HfRh2Al5 (Cm)

HfRh2Al5 was modelled from TiNi2Al5 (Cm; itself made from Al by substitution) by replacing Ni by Rh, then replacing Ti by Hf.

Method
The DFT code relaxed the cell in r2SCAN, with the DFT code's soft PAW datasets, plane waves to 500 eV, Gaussian smearing of 0.1 eV. A copy was also relaxed with the hybrid HSE06 and the machine-learned potential PET-OMAD-S.

Computing times, on virtual CPUs of a shared AMD EPYC server
Method | k-points | One run
r2SCAN | 13×9×13 | 3.7 min on 2 CPUs
HSE06 | 11×7×11 | 2.1 min on 12 CPUs
PET-OMAD-S | n/a | under 1 s on 1 CPU
One run is the wall time to compute the 8-atom cell from scratch, at fixed geometry with those k-points, plus any analysis of its bands, orbitals and charges, which differs between methods.

HSE06 tends to make a metal's bands too wide and its moments too large, so a GGA is often nearer to measurement. The density of states is a broadened average over interpolated bands, and can be 20% or more from the value at the Fermi level itself.

Structure
The crystal is monoclinic (Cm). Its primitive cell in fractional coordinates:
a, b, c = 3.007, 4.399, 9.571 Å; α, β, γ = 86.58°, 99.04°, 90°
Al 0.5011 0.6095 0.0022
Al 0.2294 0.6859 0.4587
Al 0.4006 0.1254 0.8011
Al 0.757 0.1721 0.514
Al 0.1207 0.3305 0.2414
Hf 0.8612 0.6318 0.7224
Rh 0.0036 0.1117 0.0073
Rh 0.6265 0.8331 0.253

Properties
Formation energy (eV/atom): r2SCAN gives −0.535, HSE06 gives −0.622, PET-OMAD-S gives −0.497
Volume per atom (Å³): r2SCAN gives 15.60, HSE06 gives 15.69, PET-OMAD-S gives 15.48
Bulk modulus (GPa): PET-OMAD-S gives 123
Density of states at E_F (states/eV per atom): r2SCAN gives 0.44, HSE06 gives 0.35

It has no band gap in r2SCAN, and the states at the Fermi level are mainly Al p, Rh d and Hf d. It has none in HSE06 either.

Stability
At 0 K, PET-OMAD-S finds it unstable, with imaginary vibration in a supercell of 64 atoms (down to 46i cm⁻¹).